Relaxed structures: Zr2HfPdSi4

A uniaxial stress strained Zr2HfPdSi4 along [100]. Positive strain is tensile. Indices refer to the conventional cell of the ordered crystal (Pm). The atoms and the rest of the lattice relaxed, so that the only stress is the imposed one.

Zr2HfPdSi4 (Pm), relaxed in r2SCAN (VASP):
{"group": "Pm", "cell": {"a": 5.158, "b": 3.729, "c": 7.144, "beta": 90.47}, "sites": [["Hf", "1a", 0.6238, 0, 0.331], ["Pd", "1b", 0.13, 0.5, 0.1179], ["Si", "1a", 0.1263, 0, 0.448], ["Si", "1a", 0.3612, 0, 0.9737], ["Si", "1b", 0.6481, 0.5, 0.0602], ["Si", "1b", 0.8594, 0.5, 0.5492], ["Zr", "1a", 0.8689, 0, 0.8255], ["Zr", "1b", 0.3822, 0.5, 0.6945]]}

Zr2HfPdSi4 (Pm), relaxed in PBEsol (VASP):
{"group": "Pm", "cell": {"a": 5.16, "b": 3.749, "c": 6.855, "beta": 91.4}, "sites": [["Hf", "1a", 0.639, 0, 0.6728], ["Pd", "1b", 0.1156, 0.5, 0.8526], ["Si", "1a", 0.1395, 0, 0.5633], ["Si", "1a", 0.3475, 0, 0.0237], ["Si", "1b", 0.6379, 0.5, 0.944], ["Si", "1b", 0.869, 0.5, 0.4553], ["Zr", "1a", 0.8669, 0, 0.1763], ["Zr", "1b", 0.3846, 0.5, 0.312]]}

Zr2HfPdSi4 (Pm), +1.2% uniaxial strain along [100], relaxed in r2SCAN (VASP):
{"group": "Pm", "cell": {"a": 5.218, "b": 3.721, "c": 7.091, "beta": 91.71}, "sites": [["Hf", "1a", 0.6114, 0, 0.3356], ["Pd", "1b", 0.1445, 0.5, 0.1177], ["Si", "1a", 0.1173, 0, 0.4421], ["Si", "1a", 0.3657, 0, 0.9705], ["Si", "1b", 0.6558, 0.5, 0.0638], ["Si", "1b", 0.8567, 0.5, 0.5513], ["Zr", "1a", 0.8678, 0, 0.8304], ["Zr", "1b", 0.3807, 0.5, 0.6886]]}

Zr2HfPdSi4 (Pm), +1.2% uniaxial strain along [100], relaxed in PBEsol (VASP):
{"group": "Pm", "cell": {"a": 5.221, "b": 3.744, "c": 6.802, "beta": 91.31}, "sites": [["Hf", "1a", 0.6365, 0, 0.6712], ["Pd", "1b", 0.1167, 0.5, 0.8498], ["Si", "1a", 0.138, 0, 0.5659], ["Si", "1a", 0.3477, 0, 0.0248], ["Si", "1b", 0.6385, 0.5, 0.9436], ["Si", "1b", 0.8699, 0.5, 0.4549], ["Zr", "1a", 0.8671, 0, 0.1742], ["Zr", "1b", 0.3856, 0.5, 0.3156]]}

Zr2HfPdSi4 (Pm), +2.4% uniaxial strain along [100], relaxed in r2SCAN (VASP):
{"group": "Pm", "cell": {"a": 5.279, "b": 3.72, "c": 7.009, "beta": 92.98}, "sites": [["Hf", "1a", 0.601, 0, 0.3401], ["Pd", "1b", 0.1598, 0.5, 0.1214], ["Si", "1a", 0.1087, 0, 0.4333], ["Si", "1a", 0.3683, 0, 0.966], ["Si", "1b", 0.6617, 0.5, 0.0683], ["Si", "1b", 0.8558, 0.5, 0.5535], ["Zr", "1a", 0.8663, 0, 0.8372], ["Zr", "1b", 0.3784, 0.5, 0.6802]]}

Zr2HfPdSi4 (Pm), +2.4% uniaxial strain along [100], relaxed in PBEsol (VASP):
{"group": "Pm", "cell": {"a": 5.294, "b": 3.733, "c": 6.77, "beta": 94.66}, "sites": [["Hf", "1a", 0.591, 0, 0.3435], ["Pd", "1b", 0.1739, 0.5, 0.1397], ["Si", "1a", 0.0987, 0, 0.4132], ["Si", "1a", 0.3698, 0, 0.96], ["Si", "1b", 0.6738, 0.5, 0.0753], ["Si", "1b", 0.8539, 0.5, 0.5557], ["Zr", "1a", 0.8668, 0, 0.8452], ["Zr", "1b", 0.3721, 0.5, 0.6674]]}

Zr2HfPdSi4 (Pm), +3.6% uniaxial strain along [100], relaxed in r2SCAN (VASP):
{"group": "Pm", "cell": {"a": 5.341, "b": 3.725, "c": 6.921, "beta": 93.65}, "sites": [["Hf", "1a", 0.5966, 0, 0.3423], ["Pd", "1b", 0.1697, 0.5, 0.1284], ["Si", "1a", 0.1038, 0, 0.4248], ["Si", "1a", 0.3683, 0, 0.9628], ["Si", "1b", 0.6633, 0.5, 0.0708], ["Si", "1b", 0.8564, 0.5, 0.5548], ["Zr", "1a", 0.8655, 0, 0.8426], ["Zr", "1b", 0.3764, 0.5, 0.6734]]}

Zr2HfPdSi4 (Pm), +3.6% uniaxial strain along [100], relaxed in PBEsol (VASP):
{"group": "Pm", "cell": {"a": 5.358, "b": 3.73, "c": 6.724, "beta": 95.39}, "sites": [["Hf", "1a", 0.5866, 0, 0.3456], ["Pd", "1b", 0.1803, 0.5, 0.14], ["Si", "1a", 0.0932, 0, 0.4063], ["Si", "1a", 0.3724, 0, 0.9579], ["Si", "1b", 0.6775, 0.5, 0.0793], ["Si", "1b", 0.8528, 0.5, 0.5567], ["Zr", "1a", 0.8676, 0, 0.8496], ["Zr", "1b", 0.3697, 0.5, 0.6645]]}

Zr2HfPdSi4 (Pm), +3.6% uniaxial strain along [100], other dimensions held, relaxed in r2SCAN (VASP):
{"group": "Pm", "cell": {"a": 5.341, "b": 3.73, "c": 7.146, "beta": 90.32}, "sites": [["Hf", "1a", 0.6172, 0, 0.3372], ["Pd", "1b", 0.1365, 0.5, 0.1069], ["Si", "1a", 0.1215, 0, 0.4473], ["Si", "1a", 0.3652, 0, 0.9716], ["Si", "1b", 0.6502, 0.5, 0.0642], ["Si", "1b", 0.8592, 0.5, 0.5512], ["Zr", "1a", 0.8678, 0, 0.8314], ["Zr", "1b", 0.3824, 0.5, 0.6903]]}

Zr2HfPdSi4 (Pm), +3.6% uniaxial strain along [100], other dimensions held, relaxed in PBEsol (VASP):
{"group": "Pm", "cell": {"a": 5.346, "b": 3.749, "c": 6.855, "beta": 91.45}, "sites": [["Hf", "1a", 0.6336, 0, 0.6683], ["Pd", "1b", 0.1193, 0.5, 0.8547], ["Si", "1a", 0.136, 0, 0.5678], ["Si", "1a", 0.3483, 0, 0.0258], ["Si", "1b", 0.6407, 0.5, 0.9417], ["Si", "1b", 0.8696, 0.5, 0.4537], ["Zr", "1a", 0.8662, 0, 0.1714], ["Zr", "1b", 0.3864, 0.5, 0.3166]]}
